Relaxed structures: TiNi3Zn2

The amount of Co in TiNi3Zn2 was varied, by putting it in place of one Ni atom (next to 1 Ti and 7 Zn) in cells of 48 and 12 atoms. In each cell the atoms and the lattice relaxed.

TiNi3Zn2 (P-3m1), relaxed in PBEsol (our DFT code):
{"group": "P-3m1", "cell": {"a": 4.076, "c": 9.947}, "sites": [["Ni", "2c", 0, 0, 0.2539], ["Ni", "2d", "1/3", "2/3", 0.4161], ["Ni", "2d", "1/3", "2/3", 0.916], ["Ti", "2d", "1/3", "2/3", 0.1693], ["Zn", "1a", 0, 0, 0], ["Zn", "1b", 0, 0, 0.5], ["Zn", "2d", "1/3", "2/3", 0.6657]]}

TiNi3Zn2 (P-3m1), relaxed in LDA (Quantum ESPRESSO):
{"group": "P-3m1", "cell": {"a": 4.027, "c": 9.825}, "sites": [["Ni", "2c", 0, 0, 0.2542], ["Ni", "2d", "1/3", "2/3", 0.4163], ["Ni", "2d", "1/3", "2/3", 0.9161], ["Ti", "2d", "1/3", "2/3", 0.1695], ["Zn", "1a", 0, 0, 0], ["Zn", "1b", 0, 0, 0.5], ["Zn", "2d", "1/3", "2/3", 0.6655]]}

TiNi3Zn2 (P-3m1), relaxed in HSE06 (our DFT code):
{"group": "P-3m1", "cell": {"a": 4.111, "c": 10.006}, "sites": [["Ni", "2c", 0, 0, 0.252], ["Ni", "2d", "1/3", "2/3", 0.4133], ["Ni", "2d", "1/3", "2/3", 0.915], ["Ti", "2d", "1/3", "2/3", 0.1694], ["Zn", "1a", 0, 0, 0], ["Zn", "1b", 0, 0, 0.5], ["Zn", "2d", "1/3", "2/3", 0.6648]]}

TiNi3Zn2 (P-3m1), relaxed in HSE03 (our DFT code):
{"group": "P-3m1", "cell": {"a": 4.115, "c": 10.016}, "sites": [["Ni", "2c", 0, 0, 0.252], ["Ni", "2d", "1/3", "2/3", 0.4134], ["Ni", "2d", "1/3", "2/3", 0.915], ["Ti", "2d", "1/3", "2/3", 0.1693], ["Zn", "1a", 0, 0, 0], ["Zn", "1b", 0, 0, 0.5], ["Zn", "2d", "1/3", "2/3", 0.6647]]}

Co substituting for Ni (next to 1 Ti and 7 Zn) in TiNi3Zn2 (P-3m1), 4.17% Co, relaxed in r2SCAN (our DFT code):
{"group": "P3m1", "cell": {"a": 8.181, "c": 9.972}, "sites": [["Co", "1a", 0, 0, 0.4116], ["Ni", "1a", 0, 0, 0.9148], ["Ni", "1b", "1/3", "2/3", 0.2527], ["Ni", "1b", "1/3", "2/3", 0.7426], ["Ni", "1c", "2/3", "1/3", 0.0869], ["Ni", "1c", "2/3", "1/3", 0.5849], ["Ni", "3d", 0.0001, 0.5, 0.9157], ["Ni", "3d", 0.1665, 0.333, 0.5827], ["Ni", "3d", 0.1672, 0.3345, 0.0835], ["Ni", "3d", 0.3333, 0.1666, 0.747], ["Ni", "3d", 0.3341, 0.167, 0.2555], ["Ni", "3d", 0.5002, 0.0003, 0.4162], ["Ti", "1a", 0, 0, 0.1729], ["Ti", "1c", "2/3", "1/3", 0.8322], ["Ti", "3d", 0.1668, 0.3336, 0.8306], ["Ti", "3d", 0.5, 0.0001, 0.1691], ["Zn", "1a", 0, 0, 0.6641], ["Zn", "1b", "1/3", "2/3", 0.4982], ["Zn", "1b", "1/3", "2/3", 0.9982], ["Zn", "1c", "2/3", "1/3", 0.336], ["Zn", "3d", 0.167, 0.3339, 0.3342], ["Zn", "3d", 0.3327, 0.1663, 0.5008], ["Zn", "3d", 0.333, 0.1665, 0.0009], ["Zn", "3d", 0.5002, 0.0005, 0.6654]]}

Co substituting for Ni (next to 1 Ti and 7 Zn) in TiNi3Zn2 (P-3m1), 4.17% Co, relaxed in PBEsol (our DFT code):
{"group": "P3m1", "cell": {"a": 8.152, "c": 9.937}, "sites": [["Co", "1a", 0, 0, 0.4113], ["Ni", "1a", 0, 0, 0.9152], ["Ni", "1b", "1/3", "2/3", 0.2525], ["Ni", "1b", "1/3", "2/3", 0.7429], ["Ni", "1c", "2/3", "1/3", 0.0861], ["Ni", "1c", "2/3", "1/3", 0.5849], ["Ni", "3d", 0.1666, 0.3331, 0.5827], ["Ni", "3d", 0.1673, 0.3345, 0.0831], ["Ni", "3d", 0.3331, 0.1666, 0.7471], ["Ni", "3d", 0.3343, 0.1672, 0.2554], ["Ni", "3d", 0.5, 0, 0.9161], ["Ni", "3d", 0.5002, 0.0004, 0.4163], ["Ti", "1a", 0, 0, 0.1734], ["Ti", "1c", "2/3", "1/3", 0.8319], ["Ti", "3d", 0.1668, 0.3336, 0.8305], ["Ti", "3d", 0.5001, 0.0001, 0.1692], ["Zn", "1a", 0, 0, 0.6643], ["Zn", "1b", "1/3", "2/3", 0.4982], ["Zn", "1b", "1/3", "2/3", 0.9982], ["Zn", "1c", "2/3", "1/3", 0.3355], ["Zn", "3d", 0.167, 0.3341, 0.3338], ["Zn", "3d", 0.3327, 0.1663, 0.5008], ["Zn", "3d", 0.3329, 0.1665, 0.001], ["Zn", "3d", 0.5002, 0.0005, 0.6659]]}

Co substituting for Ni (next to 1 Ti and 7 Zn) in TiNi3Zn2 (P-3m1), 4.17% Co, relaxed in HSE06 (our DFT code):
{"group": "P3m1", "cell": {"a": 8.222, "c": 9.993}, "sites": [["Co", "1a", 0, 0, 0.4086], ["Ni", "1a", 0, 0, 0.9136], ["Ni", "1b", "1/3", "2/3", 0.2495], ["Ni", "1b", "1/3", "2/3", 0.7414], ["Ni", "1c", "2/3", "1/3", 0.0924], ["Ni", "1c", "2/3", "1/3", 0.5898], ["Ni", "3d", 0, 0.5, 0.4134], ["Ni", "3d", 0.0007, 0.5003, 0.9147], ["Ni", "3d", 0.1661, 0.3322, 0.5842], ["Ni", "3d", 0.1675, 0.3351, "1/12"], ["Ni", "3d", 0.333, 0.1665, 0.2542], ["Ni", "3d", 0.3337, 0.1668, 0.7498], ["Ti", "1a", 0, 0, 0.1731], ["Ti", "1c", "2/3", "1/3", 0.8343], ["Ti", "3d", 0.167, 0.334, 0.83], ["Ti", "3d", 0.5, 0.0001, 0.1693], ["Zn", "1a", 0, 0, 0.6638], ["Zn", "1b", "1/3", "2/3", 0.4969], ["Zn", "1b", "1/3", "2/3", 0.9966], ["Zn", "1c", "2/3", "1/3", 0.3385], ["Zn", "3d", 0.167, 0.3341, 0.3343], ["Zn", "3d", 0.3328, 0.1664, 0.5011], ["Zn", "3d", 0.3337, 0.1669, 0.0015], ["Zn", "3d", 0.5003, 0.0005, 0.6648]]}

Co substituting for Ni (next to 1 Ti and 7 Zn) in TiNi3Zn2 (P-3m1), 4.17% Co, relaxed in HSE03 (our DFT code):
{"group": "P3m1", "cell": {"a": 8.228, "c": 10.003}, "sites": [["Co", "1a", 0, 0, 0.4083], ["Ni", "1a", 0, 0, 0.9138], ["Ni", "1b", "1/3", "2/3", 0.2498], ["Ni", "1b", "1/3", "2/3", 0.7423], ["Ni", "1c", "2/3", "1/3", 0.0909], ["Ni", "1c", "2/3", "1/3", 0.5891], ["Ni", "3d", 0.0005, 0.5002, 0.9147], ["Ni", "3d", 0.1662, 0.3324, 0.5844], ["Ni", "3d", 0.1675, 0.3349, 0.0836], ["Ni", "3d", 0.3332, 0.1666, 0.2542], ["Ni", "3d", 0.3335, 0.1668, 0.7495], ["Ni", "3d", 0.5, 0.0001, 0.4135], ["Ti", "1a", 0, 0, 0.1734], ["Ti", "1c", "2/3", "1/3", 0.8336], ["Ti", "3d", 0.1669, 0.3338, 0.8303], ["Ti", "3d", 0.5, 0.0001, 0.1692], ["Zn", "1a", 0, 0, 0.6636], ["Zn", "1b", "1/3", "2/3", 0.4973], ["Zn", "1b", "1/3", "2/3", 0.9971], ["Zn", "1c", "2/3", "1/3", 0.3379], ["Zn", "3d", 0.1671, 0.3341, 0.3345], ["Zn", "3d", 0.3327, 0.1663, 0.501], ["Zn", "3d", 0.3335, 0.1667, 0.0013], ["Zn", "3d", 0.5003, 0.0005, 0.6648]]}

Co substituting for Ni (next to 1 Ti and 7 Zn) in TiNi3Zn2 (P-3m1), 16.7% Co, relaxed in r2SCAN (our DFT code):
12
Lattice="4.0897 0 0 -2.0448 3.5418 0 0 0 9.9452" pbc="T T T"
Zn 0 0 0.01
Ni 2.045 1.181 0.831
Ti 0 2.361 1.724
Ni 0 0 2.553
Zn 2.045 1.181 3.324
Co 0 2.361 4.103
Zn 0 0 4.977
Ni 2.045 1.181 5.779
Zn 0 2.361 6.609
Ni 0 0 7.418
Ti 2.045 1.181 8.267
Ni 0 2.361 9.105

Co substituting for Ni (next to 1 Ti and 7 Zn) in TiNi3Zn2 (P-3m1), 16.7% Co, relaxed in PBEsol (our DFT code):
12
Lattice="4.0755 0 0 -2.0378 3.5295 0 0 0 9.9096" pbc="T T T"
Zn 0 0 0.011
Ni 2.038 1.176 0.823
Ti 0 2.353 1.721
Ni 0 0 2.543
Zn 2.038 1.176 3.307
Co 0 2.353 4.086
Zn 0 0 4.961
Ni 2.038 1.176 5.758
Zn 0 2.353 6.588
Ni 0 0 7.393
Ti 2.038 1.176 8.235
Ni 0 2.353 9.076

Co substituting for Ni (next to 1 Ti and 7 Zn) in TiNi3Zn2 (P-3m1), 16.7% Co, relaxed in LDA (Quantum ESPRESSO):
12
Lattice="4.0261 0 0 -2.013 3.4867 0 0 0 9.7863" pbc="T T T"
Zn 0 0 0.011
Ni 2.013 1.162 0.81
Ti 0 2.324 1.703
Ni 0 0 2.514
Zn 2.013 1.162 3.267
Co 0 2.324 4.037
Zn 0 0 4.9
Ni 2.013 1.162 5.684
Zn 0 2.324 6.504
Ni 0 0 7.299
Ti 2.013 1.162 8.13
Ni 0 2.324 8.965

Co substituting for Ni (next to 1 Ti and 7 Zn) in TiNi3Zn2 (P-3m1), 16.7% Co, relaxed in HSE06 (our DFT code):
12
Lattice="4.1083 0 0 -2.0541 3.5579 0 0 0 9.9607" pbc="T T T"
Zn 0 0 0.01
Ni 2.054 1.186 0.848
Ti 0 2.372 1.737
Ni 0 0 2.552
Zn 2.054 1.186 3.337
Co 0 2.372 4.077
Zn 0 0 4.985
Ni 2.054 1.186 5.798
Zn 0 2.372 6.612
Ni 0 0 7.443
Ti 2.054 1.186 8.285
Ni 0 2.372 9.101

Co substituting for Ni (next to 1 Ti and 7 Zn) in TiNi3Zn2 (P-3m1), 16.7% Co, relaxed in HSE03 (our DFT code):
12
Lattice="4.112 0 0 -2.056 3.5611 0 0 0 9.9698" pbc="T T T"
Zn 0 0 0.011
Ni 2.056 1.187 0.847
Ti 0 2.374 1.738
Ni 0 0 2.554
Zn 2.056 1.187 3.34
Co 0 2.374 4.079
Zn 0 0 4.989
Ni 2.056 1.187 5.805
Zn 0 2.374 6.617
Ni 0 0 7.45
Ti 2.056 1.187 8.292
Ni 0 2.374 9.113
